Relaxed structures: TaW3Si8

In TaW3Si8, one W atom in 6 (site 2 of 2) was replaced by Nb or Mo. All runs used one cell of 24 atoms, in which the atoms and the lattice relaxed.

Nb substituting for W (site 2 of 2) in TaW3Si8 (P4/mmm), 1 in 6, relaxed in r2SCAN (VASP):
{"group": "I4/mmm", "cell": {"a": 6.467, "c": 15.864}, "sites": [["Nb", "2a", 0, 0, 0], ["Si", "4e", 0, 0, 0.1682], ["Si", "4e", 0, 0, 0.3319], ["Si", "8g", 0, 0.5, 0.1681], ["Si", "16m", 0.2479, 0.2479, 0.4157], ["Ta", "4c", 0, 0.5, 0], ["W", "2b", 0, 0, 0.5], ["W", "8f", 0.25, 0.25, 0.25]]}

Nb substituting for W (site 2 of 2) in TaW3Si8 (P4/mmm), 1 in 6, relaxed in PBEsol (VASP):
{"group": "I4/mmm", "cell": {"a": 6.446, "c": 15.884}, "sites": [["Nb", "2a", 0, 0, 0], ["Si", "4e", 0, 0, 0.1679], ["Si", "4e", 0, 0, 0.332], ["Si", "8g", 0, 0.5, 0.1679], ["Si", "16m", 0.2482, 0.2482, 0.4157], ["Ta", "4c", 0, 0.5, 0], ["W", "2b", 0, 0, 0.5], ["W", "8f", 0.25, 0.25, 0.25]]}

Mo substituting for W (site 2 of 2) in TaW3Si8 (P4/mmm), 1 in 6, relaxed in r2SCAN (VASP):
{"group": "I4/mmm", "cell": {"a": 6.449, "c": 15.786}, "sites": [["Mo", "2a", 0, 0, 0], ["Si", "4e", 0, 0, 0.1678], ["Si", "4e", 0, 0, 0.3324], ["Si", "8g", 0, 0.5, 0.1676], ["Si", "16m", 0.2496, 0.2496, 0.0836], ["Ta", "4c", 0, 0.5, 0], ["W", "2b", 0, 0, 0.5], ["W", "8f", 0.25, 0.25, 0.25]]}

Mo substituting for W (site 2 of 2) in TaW3Si8 (P4/mmm), 1 in 6, relaxed in PBEsol (VASP):
{"group": "I4/mmm", "cell": {"a": 6.429, "c": 15.807}, "sites": [["Mo", "2a", 0, 0, 0], ["Si", "4e", 0, 0, 0.1676], ["Si", "4e", 0, 0, 0.3325], ["Si", "8g", 0, 0.5, 0.1675], ["Si", "16m", 0.2495, 0.2495, 0.0836], ["Ta", "4c", 0, 0.5, 0], ["W", "2b", 0, 0, 0.5], ["W", "8f", 0.25, 0.25, 0.25]]}
